Computed properties of YLuAl6 (P-6m2)

This crystal was built from YScAl6 (P-6m2) by replacing Sc by Lu.

How was it computed?
The geometry is from r2SCAN (our DFT code, 500 eV cutoff) under symmetry constraints. Values from PBEsol (our DFT code) and the machine-learned potential PET-OMat-S follow a separate relaxation.

Computing times, on virtual CPUs of a shared AMD EPYC server
Method | k-points | One run
r2SCAN (our DFT code) | 7×7×8 | 44 s on 1 CPU
PBEsol (our DFT code) | 7×7×8 | 25 s on 1 CPU
MGGAC (VASP) | 7×7×8 | not given
r2SCAN+SOC (our DFT code) | 7×7×8 | 70 s on 1 CPU
HSE06 (our DFT code) | 6×6×7 | 70 s on 4 CPUs
HISS+SOC (our DFT code) | 6×6×7 | 4.2 min on 12 CPUs
PET-OMat-S | n/a | under 1 s on 1 CPU
One run is the wall time to compute the 8-atom cell from scratch, at fixed geometry with those k-points, plus any analysis of its bands, orbitals and charges, which differs between methods.

The resistivity is only the part that phonons cause in a perfect, ordered crystal, by the Boltzmann equation with harmonic phonons and no thermal expansion. In tests, half of 74 compounds measured 1.1 to 2 times r2SCAN's value, or 1.2 to 2.1 times PBEsol's, in part from their defects. A quarter measured more, carbides often several times as much, and a few about a third less than was computed. The mean over directions is the inverse of the mean conductivity, and is near a polycrystal's value.

Where are the atoms?
data_YLuAl6
_symmetry_space_group_name_H-M 'P-6m2'
_symmetry_Int_Tables_number 187
_cell_length_a 6.206
_cell_length_b 6.206
_cell_length_c 4.554
_cell_angle_alpha 90
_cell_angle_beta 90
_cell_angle_gamma 120
loop_
_atom_site_label
_atom_site_fract_x
_atom_site_fract_y
_atom_site_fract_z
Al1 0.1845 0.369 0
Al2 0.0407 0.5204 0.5
Lu1 0 0 0.5
Y1 0.6667 0.3333 0

What does the calculation predict?
Property | r2SCAN | PBEsol | PET-OMat-S
Formation energy (eV/atom) | −0.454 | −0.425 | −0.396
Volume per atom (Å³) | 18.99 | 18.65 | 19.30
Resistivity from phonons at 300 K (mean over directions), in μΩ cm | 16.3 | 18.6 | n/a
Bulk modulus (GPa) | n/a | 78 | 70

It has no band gap in r2SCAN, and the states at the Fermi level are mainly Al p, Y d and Lu d. It has none in HSE06 or HISS+SOC either.

What is known of its stability?
At 0 K, r2SCAN finds no imaginary vibration in a supercell of 96 atoms.